Nd4NiCd (F-43m)

The starting structure is Materials Project mp-1210076.

VASP relaxed the atoms and the lattice in PBE, with PBE PAW potentials (Ni_pv, Cd, Nd_3), a 520 eV cutoff, Gaussian smearing of 0.1 eV and 3×3×3 k-points along the computed cell's own vectors. The spins are collinear and spin–orbit coupling is left out, so no moment has an orbital part. An atom's moment is the part within a sphere round it, so the atoms' moments needn't add up to the cell's.

Computing times, on virtual CPUs of a shared Intel Xeon server
Method | k-points | Work | Runs | Total CPU time
PBE (VASP) | 3×3×3 | 1 cell of 24 atoms, relaxed | 4 | 4 h
A total includes any relaxation, mostly from another method's geometry, and further runs for band edges, spin states, other properties or references, whose cells and meshes can differ.

The 4f electrons of Nd are frozen in the core, as in Nd³⁺, so no computed moment includes theirs. By Hund's rules the free ion has 3.27 μB, from spin and orbit together, and a crystal's field can lower that. The PBE formation energy is against the pure elements, each relaxed by the same method, and has no fitted corrections. In a test on known compounds, such values lay typically 0.05 eV per atom from measured enthalpies, and over 0.18 in one case of ten. It doesn't show whether the crystal is stable against other compounds.

Property | Method and value
Net spin moment of the 24-atom cell, without the 4f electrons of Nd | PBE gives 0.00 μB
Formation energy | PBE gives −0.250 eV/atom
Volume | PBE gives 28.21 Å³ per atom

In PBE the state given has no atom with a moment of 0.1 μB or more, and no gap or one of under 0.1 eV. Its spins started with sizes of 1.5 μB on Ni. The crystal was first relaxed from a start with parallel spins, and two other patterns of signs were then tried at that geometry. Both ended with much the same moments as the first. An order that wasn't tried may lie lower. The relaxation kept the symmetry of the atoms and their starting spins. Any distortions of under 0.02 Å were then averaged out.

The crystal is cubic, F-43m (No. 216), with a = 13.939 Å. These and the sites are of the conventional cell, and the computed one has 24 atoms.

Element | Site | Position | Spin moment in PBE, without the 4f electrons of Nd (μB)
Ni | 16e | 0.1076, 0.1076, 0.8924 | 0.00
Cd | 16e | 0.1699, 0.1699, 0.3301 | 0.00
Nd | 16e | 0.0982, 0.0982, 0.0982 | 0.00
Nd | 24g | 0.0589, 1/4, 3/4 | 0.00
Nd | 24f | 0, 0, 0.3131 | 0.00

The measured lattice constant a is 13.84 Å (Schappacher et al., 2008), while PBE gives 13.939 Å.